InGa4N3Sb2 (Imm2)

InGa4N3Sb2 was built from InGa4As3Sb2 (Imm2; itself made from GaAs by substitution) by replacing As by N.

We optimised the atoms and lattice with plane-wave r2SCAN in VASP, keeping the symmetry. For comparison we relaxed it with PBEsol (VASP) and the machine-learned potential MACE-MPA-0.

Computing times, on virtual CPUs of a shared Intel Xeon server
Method | k-points | One run
r2SCAN (VASP) | 8×8×8 | 3.5 min on 8 CPUs
PBEsol (VASP) | 8×8×8 | 2.4 min on 6 CPUs
MACE-MPA-0 | n/a | under 1 s on 1 CPU
One run is the wall time to compute the 10-atom cell from scratch, at fixed geometry with those k-points, plus any analysis of its bands, orbitals and charges, which differs between methods.

An atom moved by 1.1 Å as the cell relaxed, so its bonds may not be those that it was built with. The cell's proportions changed by 57% as it relaxed. A machine-learned potential finds that this structure, once disturbed, distorts and gains at least 40 meV per atom. The density of states is a broadened average over interpolated bands, and can be 20% or more from the value at the Fermi level itself.

data_InGa4N3Sb2
_symmetry_space_group_name_H-M 'Imm2'
_symmetry_Int_Tables_number 44
_cell_length_a 3.2
_cell_length_b 3.274
_cell_length_c 35.982
_cell_angle_alpha 90
_cell_angle_beta 90
_cell_angle_gamma 90
loop_
_atom_site_label
_atom_site_fract_x
_atom_site_fract_y
_atom_site_fract_z
Ga1 0 0 0.0429
Ga2 0 0 0.6051
Ga3 0 0 0.1678
Ga4 0 0 0.8025
N1 0 0.5 0.1363
N2 0 0.5 0.329
N3 0.5 0 0.0743
In1 0 0 0.3753
Sb1 0.5 0 0.2343
Sb2 0.5 0 0.4826

Property | Method and value
Formation energy (eV/atom) | r2SCAN gives −0.082, PBEsol gives −0.071, MACE-MPA-0 gives −0.056
Volume per atom (Å³) | r2SCAN gives 18.84, PBEsol gives 18.25, MACE-MPA-0 gives 19.79
Density of states at E_F (states/eV per atom) | r2SCAN gives 0.29, PBEsol gives 0.30

It has no band gap in r2SCAN.

At 0 K, MACE-MPA-0 finds it unstable, with imaginary vibration in a supercell of 40 atoms (down to 84i cm⁻¹).